Relaxed structures: Co4PtNi3

Biaxial strain was applied to Co4PtNi3 in the (100) plane. Positive strain is tensile. Indices refer to the conventional cell of the ordered crystal (C2/m). On the hexagonal axes of the simpler crystal in which Ni and Pt aren't told apart, (100) is of the type {0001}. The atoms and the rest of the lattice relaxed, so that the only stress is the imposed one.

Co4PtNi3 (C2/m), -0.75% biaxial strain in the (100) plane, spin-polarized, relaxed in PBEsol (Quantum ESPRESSO):
{"group": "C2/m", "cell": {"a": 16.93, "b": 2.518, "c": 4.271, "beta": 104.6}, "sites": [["Co", "4i", 0.1287, 0.5, 0.9713], ["Co", "4i", 0.1294, 0, 0.4611], ["Ni", "2a", 0, 0, 0], ["Ni", "4i", 0.2494, 0.5, 0.7506], ["Pt", "2d", 0, 0.5, 0.5]]}

Co4PtNi3 (C2/m), -1.5% biaxial strain in the (100) plane, spin-polarized, relaxed in PBEsol (Quantum ESPRESSO):
{"group": "C2/m", "cell": {"a": 16.995, "b": 2.499, "c": 4.239, "beta": 104.42}, "sites": [["Co", "4i", 0.1287, 0.5, 0.9709], ["Co", "4i", 0.1295, 0, 0.4618], ["Ni", "2a", 0, 0, 0], ["Ni", "4i", 0.2495, 0.5, 0.7505], ["Pt", "2d", 0, 0.5, 0.5]]}

Co4PtNi3 (C2/m), -2.25% biaxial strain in the (100) plane, spin-polarized, relaxed in PBEsol (Quantum ESPRESSO):
{"group": "C2/m", "cell": {"a": 17.062, "b": 2.48, "c": 4.207, "beta": 104.24}, "sites": [["Co", "4i", 0.1288, 0.5, 0.9705], ["Co", "4i", 0.1295, 0, 0.4625], ["Ni", "2a", 0, 0, 0], ["Ni", "4i", 0.2495, 0.5, 0.7504], ["Pt", "2d", 0, 0.5, 0.5]]}

Co4PtNi3 (C2/m), -2.25% biaxial strain in the (100) plane, other dimensions held, spin-polarized, relaxed in PBEsol (Quantum ESPRESSO):
{"group": "C2/m", "cell": {"a": 16.841, "b": 2.48, "c": 4.207, "beta": 104.46}, "sites": [["Co", "4i", 0.1287, 0.5, 0.2863], ["Co", "4i", 0.1296, 0, 0.7972], ["Ni", "2a", 0, 0, 0], ["Ni", "4i", 0.2495, 0.5, 0.7483], ["Pt", "2d", 0, 0.5, 0.5]]}
